Relaxed structures: ZrSi3C2Ge2

In ZrSi3C2Ge2, every Zr atom was replaced by Ta or Pb. Each began in the structure of ZrSi3C2Ge2, and the atoms and the lattice relaxed within its symmetry.

ZrSi3C2Ge2 (P3m1), unstable to distortion according to a learned potential, relaxed in r2SCAN:
{"group": "P3m1", "cell": {"a": 3.222, "c": 13.492}, "sites": [["C", "1a", 0, 0, 0.4485], ["C", "1b", "1/3", "2/3", 0.2672], ["Ge", "1a", 0, 0, 0.0502], ["Ge", "1c", "2/3", "1/3", 0.7758], ["Si", "1a", 0, 0, 0.2307], ["Si", "1b", "1/3", "2/3", 0.4149], ["Si", "1c", "2/3", "1/3", 0.9491], ["Zr", "1a", 0, 0, 0.6157]]}

TaSi3C2Ge2 (P3m1), unstable to distortion according to a learned potential, relaxed in r2SCAN:
{"group": "P3m1", "cell": {"a": 3.006, "c": 15.392}, "sites": [["C", "1a", 0, 0, 0.4578], ["C", "1b", "1/3", "2/3", 0.2936], ["Ge", "1a", 0, 0, 0.0904], ["Ge", "1c", "2/3", "1/3", 0.7409], ["Si", "1a", 0, 0, 0.2524], ["Si", "1b", "1/3", "2/3", 0.4183], ["Si", "1c", "2/3", "1/3", 0.9043], ["Ta", "1a", 0, 0, 0.5942]]}

PbSi3C2Ge2 (P3m1), unstable to distortion according to a learned potential, relaxed in r2SCAN:
{"group": "P3m1", "cell": {"a": 3.19, "c": 15.147}, "sites": [["C", "1a", 0, 0, 0.4259], ["C", "1b", "1/3", "2/3", 0.263], ["Ge", "1a", 0, 0, 0.0684], ["Ge", "1c", "2/3", "1/3", 0.8125], ["Pb", "1a", 0, 0, 0.5876], ["Si", "1a", 0, 0, 0.2296], ["Si", "1b", "1/3", "2/3", 0.3939], ["Si", "1c", "2/3", "1/3", 0.9713]]}

PbSi3C2Ge2 (P3m1), unstable to distortion according to a learned potential, relaxed in PBE:
{"group": "P3m1", "cell": {"a": 3.198, "c": 15.198}, "sites": [["C", "1a", 0, 0, 0.4273], ["C", "1b", "1/3", "2/3", 0.2644], ["Ge", "1a", 0, 0, 0.0684], ["Ge", "1c", "2/3", "1/3", 0.8078], ["Pb", "1a", 0, 0, 0.5902], ["Si", "1a", 0, 0, 0.2311], ["Si", "1b", "1/3", "2/3", 0.3956], ["Si", "1c", "2/3", "1/3", 0.9671]]}
